Relaxed structures: Al3NPAs

In Al3NPAs, every Al atom was replaced by Ga or In. Each began in the structure of Al3NPAs, and the atoms and the lattice relaxed within its symmetry.

Ga3NPAs (Imm2), relaxed in LDA (GPAW):
{"group": "Imm2", "cell": {"a": 3.686, "b": 3.687, "c": 15.408}, "sites": [["As", "2a", 0, 0, 0.0926], ["Ga", "2b", 0, 0.5, 0.3141], ["Ga", "2b", 0, 0.5, 0.6899], ["Ga", "2b", 0, 0.5, 0.9959], ["N", "2a", 0, 0, 0.7522], ["P", "2a", 0, 0, 0.4052]]}

In3NPAs (Imm2), relaxed in LDA (GPAW):
{"group": "Imm2", "cell": {"a": 3.965, "b": 3.968, "c": 16.557}, "sites": [["As", "2b", 0, 0.5, 0.0926], ["In", "2a", 0, 0, 0.3143], ["In", "2a", 0, 0, 0.6898], ["In", "2a", 0, 0, 0.9959], ["N", "2b", 0, 0.5, 0.7522], ["P", "2b", 0, 0.5, 0.4052]]}

Ga3NPAs (Imm2), held on the lattice of Al3NPAs, relaxed in r2SCAN (VASP):
{"group": "Imm2", "cell": {"a": 3.676, "b": 3.679, "c": 15.146}, "sites": [["As", "2b", 0, 0.5, 0.0925], ["Ga", "2a", 0, 0, 0.3144], ["Ga", "2a", 0, 0, 0.6901], ["Ga", "2a", 0, 0, 0.9955], ["N", "2b", 0, 0.5, 0.7524], ["P", "2b", 0, 0.5, 0.4051]]}

Ga3NPAs (Imm2), held on the lattice of Al3NPAs, relaxed in PBEsol (VASP):
{"group": "Imm2", "cell": {"a": 3.688, "b": 3.693, "c": 15.019}, "sites": [["As", "2a", 0, 0, 0.0927], ["Ga", "2b", 0, 0.5, 0.3137], ["Ga", "2b", 0, 0.5, 0.6911], ["Ga", "2b", 0, 0.5, 0.9953], ["N", "2a", 0, 0, 0.7526], ["P", "2a", 0, 0, 0.4047]]}

Ga3NPAs (Imm2), held on the lattice of Al3NPAs, relaxed in LDA (GPAW):
{"group": "Imm2", "cell": {"a": 3.661, "b": 3.666, "c": 14.933}, "sites": [["As", "2a", 0, 0, 0.093], ["Ga", "2b", 0, 0.5, 0.3132], ["Ga", "2b", 0, 0.5, 0.691], ["Ga", "2b", 0, 0.5, 0.9959], ["N", "2a", 0, 0, 0.7522], ["P", "2a", 0, 0, 0.4047]]}
